Computed properties of MoTaW4 (Cmmm)

This crystal was built from TiTaW4 (Cmmm) by replacing Ti by Mo.

Method
Structure relaxed by r2SCAN in our DFT code. Relaxed separately: the hybrid HSE06 (our DFT code), PBEsol (our DFT code) and the machine-learned potential PET-OMAD-S.

Computing times, on virtual CPUs of a shared AMD EPYC server
Method | k-points | One run
r2SCAN (our DFT code) | 9×9×8 | 61 s on 1 CPU
PBEsol (our DFT code) | 9×9×8 | 38 s on 1 CPU
TPSS (VASP) | 9×9×8 | not given
MS-B86bl (VASP) | 9×9×8 | not given
HSE06 (our DFT code) | 7×7×7 | 55 s on 4 CPUs
PET-OMAD-S | n/a | under 1 s on 1 CPU
PBEsol+DMFT (w2dynamics) | 8×8×8 | not given
One run is the wall time to compute the 6-atom cell from scratch, at fixed geometry with those k-points, plus any analysis of its bands, orbitals and charges, which differs between methods. DMFT's k-points and times are for primitive cells, which can have fewer atoms, and one run covers its bands and all the iterations of its loop.

HSE06 tends to make a metal's bands too wide and its moments too large, so a GGA is often nearer to measurement. The density of states is a broadened average over interpolated bands, and can be 20% or more from the value at the Fermi level itself.

Structure
data_MoTaW4
_symmetry_space_group_name_H-M 'Cmmm'
_symmetry_Int_Tables_number 65
_cell_length_a 4.507
_cell_length_b 9.558
_cell_length_c 4.496
_cell_angle_alpha 90
_cell_angle_beta 90
_cell_angle_gamma 90
loop_
_atom_site_label
_atom_site_fract_x
_atom_site_fract_y
_atom_site_fract_z
Mo1 0 0 0
Ta1 0 0.5 0.5
W1 0 0.3322 0
W2 0 0.1688 0.5

Stability
At 0 K, r2SCAN finds no imaginary vibration at the zone centre.

Properties
Property | r2SCAN | HSE06 | PBEsol | PET-OMAD-S
Formation energy (eV/atom) | −0.061 | −0.066 | −0.063 | −0.043
Volume per atom (Å³) | 16.14 | 16.05 | 15.89 | 15.92
Bulk modulus (GPa) | n/a | 301 | 297 | 269
Density of states at E_F (states/eV per atom) | 0.36 | 0.28 | 0.40 | n/a
Shear modulus (GPa) | n/a | n/a | 139 | 103
Debye temperature from elasticity (K) | n/a | n/a | 372 | 322
Highest phonon at Γ (cm⁻¹) | 247 | 254 | 243 | 227

It has no band gap in r2SCAN. It has none in HSE06 either. Dynamical mean-field theory (PBEsol+DMFT in w2dynamics; U = 3.2 eV and J = 0.53 eV on Mo d) describes the paramagnet at 600 K. Such results depend on U and J. The paramagnet is a Fermi liquid. It has a mass enhancement of 1.0 and no large unscreened d moment.